Relaxed structures: CaFe2P2

Films of CaFe2P2 with (101) faces were cut to different thicknesses. Each has the bulk's composition, and bare surfaces. The in-plane lattice was held at the bulk's, and all atoms relaxed.

CaFe2P2 (I4/mmm), relaxed in PBE (VASP):
{"group": "I4/mmm", "cell": {"a": 3.829, "c": 9.925}, "sites": [["Ca", "2a", 0, 0, 0], ["Fe", "4d", 0, 0.5, 0.25], ["P", "4e", 0, 0, 0.3594]]}

The (101) surface of CaFe2P2 (I4/mmm), 3.6 Å film, relaxed in PBE (VASP) (doubtful):
5
Lattice="3.8292 0 0 -1.9146 5.3188 0 0 0 15.568" pbc="T T F"
P 0 4.703 6.495
Fe 1.915 3.858 6.976
Ca 0 1.378 7.784
Fe 0 4.217 8.592
P 1.915 3.373 9.073

The (101) surface of CaFe2P2 (I4/mmm), 7.1 Å film, relaxed in PBE (VASP) (doubtful):
10
Lattice="3.8292 0 0 -1.9146 5.3188 0 0 0 19.1405" pbc="T T F"
P 0 4.581 6.503
Fe 1.915 3.766 7.019
Ca 0 1.373 7.566
Fe 0 4.351 8.718
P 1.915 3.323 9.123
P 1.915 0.812 10.017
Fe 1.915 5.103 10.423
Ca 0 2.763 11.575
Fe 1.915 0.369 12.121
P 1.915 4.873 12.638

The (101) surface of CaFe2P2 (I4/mmm), 10.7 Å film, relaxed in PBE (VASP) (doubtful):
15
Lattice="3.8292 0 0 -1.9146 5.3188 0 0 0 22.713" pbc="T T F"
P 0 4.643 6.485
Fe 1.915 3.805 6.992
Ca 0 1.389 7.6
Fe 0 4.377 8.697
P 1.915 3.355 9.086
P 1.915 0.766 10.069
Fe 1.915 5.068 10.462
Ca 0 2.757 11.356
Fe 1.915 0.445 12.251
P 1.915 4.748 12.644
P 1.915 2.159 13.627
Fe 0 1.137 14.016
Ca 0 4.125 15.113
Fe 1.915 1.709 15.72
P 0 0.87 16.228
